SrNa2S2 (I4/mmm)

This crystal was built from SrAg2Te2 (I4/mmm) by replacing Te by S, then replacing Ag by Na.

PBEsol: plane-wave DFT (VASP), gave the structure
HSE06: hybrid DFT (Quantum ESPRESSO), at the PBEsol geometry
PET-OMAD-S: machine-learned potential, relaxed for itself
rMGGAC: meta-GGA DFT (VASP), at the PBEsol geometry

Computing times, on virtual CPUs of a shared Intel Xeon server
Method | k-points | One run
PBEsol (VASP) | 7×7×7 | not given
rMGGAC (VASP) | 7×7×7 | not given
HSE06 (Quantum ESPRESSO) | 4×4×4 | 18 min on 16 CPUs
RPA@r2SCAN (VASP) | n/a | not given
HSE06+BSE (VASP) | 8×8×8 | not given
PET-OMAD-S | n/a | under 1 s on 1 CPU
One run is the wall time to compute the 5-atom cell from scratch, at fixed geometry with those k-points, plus any analysis of its bands, orbitals and charges, which differs between methods. The time of a method with +BSE in its name includes its semilocal bands and screening, but not the run whose gap it borrows. The RPA's time for a cell covers about twenty starts of its program, on the primitive cell and several k-meshes, which count as one run.

A machine-learned potential finds that this structure, once disturbed, distorts and gains at least 84 meV per atom. The formation energy's elemental references include the S8 molecule. rMGGAC is the meta-GGA MGGAC with a revised correlation, which also depends on the kinetic energy density.

The crystal is tetragonal (I4/mmm). Its primitive cell in JSON:
{"lattice_angstrom": [[-4.0153, 0.0, 0.0], [0.0, 4.0153, 0.0], [2.0076, -2.0076, -6.9724]], "species": ["Sr", "Na", "Na", "S", "S"], "fractional": [[0.0, 0.0, 0.0], [0.75, 0.25, 0.5], [0.25, 0.75, 0.5], [0.6187, 0.6187, 0.2373], [0.3813, 0.3813, 0.7627]]}

Property | Method and value
Band gap (eV) | PBEsol gives 2.21, HSE06 gives 3.28, rMGGAC gives 3.47
Formation energy (eV/atom) | PBEsol gives −1.286, PET-OMAD-S gives −1.295
Volume per atom (Å³) | PBEsol gives 22.48, PET-OMAD-S gives 22.48
Harmonic-mean electron mass (m_e) | PBEsol gives 0.237
Long-wavelength refractive index | PBEsol gives 2.20
Highest TO phonon at Γ (cm⁻¹) | PBEsol gives 269, PET-OMAD-S gives 271

In PBEsol the gap is direct; the valence edge is mainly S p; the conduction edge is mainly S s and Na s. Hartree-Fock in the program VASP has no result, as it failed a test of convergence. Excitons were added by the Bethe-Salpeter equation (HSE06+BSE, in VASP), on r2SCAN bands moved rigidly to the gap of HSE06. The equation's k-mesh and limited bands can put its refractive index 5% off, or 10% near the absorption edge. HSE06's gap is often 1 to 3 eV too narrow in a wide-gap crystal, and about 1 eV in a thin film, which puts the excitons too low by as much, and an index up to 15% too high. In HSE06+BSE, the mean refractive index at 589 nm is 2.48.

At 0 K, PBEsol finds it unstable against strain. The RPA's numerical error is about 5 meV per atom in a crystal with a clear gap and 15 in one without, or at times three times that, so it doesn't resolve smaller differences. In RPA@r2SCAN (VASP), at the PBEsol geometry and so with some strain energy, this crystal's formation energy from the elements is −1.591 eV/atom.